Relaxed structures: SrZn2As2

Films of SrZn2As2 were cut with (100) or (101) faces. Each has the bulk's composition, and bare surfaces. Indices refer to the conventional cell of the ordered crystal (I4/mmm). The in-plane lattice was held at the bulk's, and all atoms relaxed.

SrZn2As2 (I4/mmm), relaxed in HSE06:
{"group": "I4/mmm", "cell": {"a": 4.052, "c": 13.409}, "sites": [["As", "4e", 0, 0, 0.3678], ["Sr", "2a", 0, 0, 0], ["Zn", "4d", 0, 0.5, 0.25]]}

SrZn2As2 (I4/mmm), relaxed in PBEsol:
{"group": "I4/mmm", "cell": {"a": 3.997, "c": 13.159}, "sites": [["As", "4e", 0, 0, 0.37], ["Sr", "2a", 0, 0, 0], ["Zn", "4d", 0, 0.5, 0.25]]}

SrZn2As2 (I4/mmm), relaxed in r2SCAN:
{"group": "I4/mmm", "cell": {"a": 4.029, "c": 13.395}, "sites": [["As", "4e", 0, 0, 0.3671], ["Sr", "2a", 0, 0, 0], ["Zn", "4d", 0, 0.5, 0.25]]}

The (100) surface of SrZn2As2 (I4/mmm), 8.0 Å film, relaxed in HSE06:
20
Lattice="13.4088 0 0 0 4.0522 0 0 0 18.9962" pbc="T T F"
As 2.084 2.026 6.182
As 11.325 2.026 6.182
Zn 3.297 0 6.596
Zn 10.112 0 6.596
Sr 6.704 2.026 7.248
Sr 0 0 7.513
Zn 3.315 2.026 8.425
Zn 10.094 2.026 8.425
As 4.924 0 8.566
As 8.485 0 8.566
As 1.78 2.026 10.431
As 11.629 2.026 10.431
Zn 3.389 0 10.571
Zn 10.02 0 10.571
Sr 6.704 2.026 11.483
Sr 0 0 11.749
Zn 3.407 2.026 12.4
Zn 10.002 2.026 12.4
As 4.62 0 12.814
As 8.788 0 12.814

The (100) surface of SrZn2As2 (I4/mmm), 8.0 Å film, relaxed in PBEsol:
20
Lattice="13.1594 0 0 0 3.9971 0 0 0 18.9962" pbc="T T F"
As 2.029 1.999 6.262
As 11.131 1.999 6.262
Zn 3.251 0 6.7
Zn 9.908 0 6.7
Sr 6.58 1.999 7.132
Sr 0 0 7.811
Zn 3.29 1.999 8.464
Zn 9.869 1.999 8.464
As 4.914 0 8.636
As 8.246 0 8.636
As 1.666 1.999 10.36
As 11.494 1.999 10.36
Zn 3.29 0 10.533
Zn 9.87 0 10.533
Sr 6.58 1.999 11.186
Sr 0 0 11.865
Zn 3.329 1.999 12.296
Zn 9.831 1.999 12.296
As 4.551 0 12.734
As 8.608 0 12.734

The (100) surface of SrZn2As2 (I4/mmm), 8.0 Å film, relaxed in r2SCAN:
20
Lattice="13.3949 0 0 0 4.0287 0 0 0 18.9962" pbc="T T F"
As 2.098 2.014 6.212
As 11.297 2.014 6.212
Zn 3.291 0 6.666
Zn 10.104 0 6.666
Sr 6.697 2.014 7.213
Sr 0 0 7.609
Zn 3.332 2.014 8.438
Zn 10.063 2.014 8.438
As 4.935 0 8.604
As 8.46 0 8.604
As 1.762 2.014 10.392
As 11.633 2.014 10.392
Zn 3.366 0 10.558
Zn 10.029 0 10.558
Sr 6.697 2.014 11.387
Sr 0 0 11.783
Zn 3.407 2.014 12.33
Zn 9.988 2.014 12.33
As 4.6 0 12.784
As 8.795 0 12.784

The (101) surface of SrZn2As2 (I4/mmm), 11.5 Å film, relaxed in HSE06:
15
Lattice="4.0522 0 0 -2.0261 7.0039 0 0 0 23.4805" pbc="T T F"
As 2.026 0.624 6.413
Zn 0 1.866 6.848
Sr 2.026 5.758 8.026
Zn 2.026 1.8 8.687
As 0 3.378 8.98
As 0 6.845 10.455
Zn 0 1.437 10.704
Sr 2.026 4.637 11.74
Zn 2.026 0.834 12.777
As 0 2.429 13.026
As 0 5.897 14.501
Zn 0 0.471 14.794
Sr 2.026 3.517 15.455
Zn 2.026 0.405 16.632
As 0 1.647 17.067

The (101) surface of SrZn2As2 (I4/mmm), 11.5 Å film, relaxed in PBEsol:
15
Lattice="3.9971 0 0 -1.9986 6.8765 0 0 0 23.4805" pbc="T T F"
As 1.999 0.778 6.478
Zn 0 1.989 7.015
Sr 1.999 5.761 8.062
Zn 1.999 1.858 8.786
As 0 3.452 9.12
As 0 6.743 10.436
Zn 0 1.44 10.721
Sr 1.999 4.553 11.74
Zn 1.999 0.79 12.76
As 0 2.363 13.045
As 0 5.654 14.36
Zn 0 0.371 14.695
Sr 1.999 3.345 15.419
Zn 1.999 0.241 16.466
As 0 1.452 17.003

The (101) surface of SrZn2As2 (I4/mmm), 11.5 Å film, relaxed in r2SCAN:
15
Lattice="4.0287 0 0 -2.0143 6.9938 0 0 0 23.4805" pbc="T T F"
As 2.014 0.683 6.442
Zn 0 1.892 6.936
Sr 2.014 5.765 8.03
Zn 2.014 1.819 8.726
As 0 3.398 9.031
As 0 6.857 10.454
Zn 0 1.439 10.71
Sr 2.014 4.631 11.74
Zn 2.014 0.828 12.77
As 0 2.405 13.027
As 0 5.863 14.45
Zn 0 0.449 14.754
Sr 2.014 3.497 15.451
Zn 2.014 0.376 16.545
As 0 1.585 17.038
